Ho6Mn8Fe15 (Fm-3m)

The starting structure is that of Zr6Fe23 (Fm-3m), with Zr replaced by Ho, and the Fe on one of its sites replaced by Mn.

VASP relaxed the atoms and the lattice in PBE, with PBE PAW potentials (Mn_pv, Fe_pv, Ho_3), a 520 eV cutoff, Gaussian smearing of 0.1 eV and 4×4×4 k-points along the computed cell's own vectors. The spins are collinear and spin–orbit coupling is left out, so no moment has an orbital part. An atom's moment is the part within a sphere round it, so the atoms' moments needn't add up to the cell's. In a test, such moments on V to Ni lay typically 0.2 to 0.4 μB from measured ordered moments.

Computing times, on virtual CPUs of a shared server
Method | k-points | Work | Runs | Total CPU time
PBE (VASP) | 4×4×4 | 1 cell of 29 atoms, relaxed | 4 | 4.9 h
A total includes any relaxation, mostly from another method's geometry, and further runs for band edges, spin states, other properties or references, whose cells and meshes can differ.

The 4f electrons of Ho are frozen in the core, as in Ho³⁺, so no computed moment includes theirs. By Hund's rules the free ion has 10 μB, from spin and orbit together, and a crystal's field can lower that. The PBE formation energy is against the pure elements, each relaxed by the same method, and has no fitted corrections. In a test on known compounds, such values lay typically 0.05 eV per atom from measured enthalpies, and over 0.18 in one case of ten.

The crystal is cubic (Fm-3m). Its 29-atom cell in fractional coordinates:
a, b, c = 8.425, 8.425, 8.425 Å; α, β, γ = 60°, 60°, 60°
Mn 0.1775 0.1775 0.1775
Mn 0.8225 0.8225 0.8225
Mn 0.8225 0.8225 0.5324
Mn 0.1775 0.4676 0.1775
Mn 0.4676 0.1775 0.1775
Mn 0.5324 0.8225 0.8225
Mn 0.8225 0.5324 0.8225
Mn 0.1775 0.1775 0.4676
Fe 0 0.5 0
Fe 0.6216 0.1352 0.6216
Fe 0.8648 0.3784 0.3784
Fe 0.5 0.5 0
Fe 0.3784 0.3784 0.3784
Fe 0.5 0.5 0.5
Fe 0.1352 0.6216 0.6216
Fe 0.5 0 0.5
Fe 0 0.5 0.5
Fe 0.3784 0.3784 0.8648
Fe 0.3784 0.8648 0.3784
Fe 0.6216 0.6216 0.6216
Fe 0.5 0 0
Fe 0.6216 0.6216 0.1352
Fe 0 0 0.5
Ho 0.2102 0.2102 0.7898
Ho 0.2102 0.7898 0.7898
Ho 0.2102 0.7898 0.2102
Ho 0.7898 0.2102 0.2102
Ho 0.7898 0.2102 0.7898
Ho 0.7898 0.7898 0.2102

Spin moments in μB, without the 4f electrons of Ho, in the same order of atoms:
PBE: 1.56 1.56 1.56 1.56 1.56 1.56 1.56 1.56 1.35 2.39 2.39 1.35 2.39 2.47 2.39 1.35 1.35 2.39 2.39 2.39 1.35 2.39 1.35 −0.27 −0.27 −0.27 −0.27 −0.27 −0.27

Property | Method and value
Net spin moment of the 29-atom cell, without the 4f electrons of Ho | PBE gives 40.44 μB
Formation energy | PBE gives 0.025 eV/atom
Volume | PBE gives 14.58 Å³ per atom

In PBE the state given has parallel spins, and no gap or one of under 0.1 eV. Its spins started with sizes of 4 μB on Mn and 3 μB on Fe. The crystal was relaxed from a start with parallel spins. No other order was tried, so the true one is left open. The relaxation kept the symmetry of the atoms and their starting spins. Any distortions of under 0.02 Å were then averaged out.

As the formation energy is positive, the crystal is unstable against its elements in this method.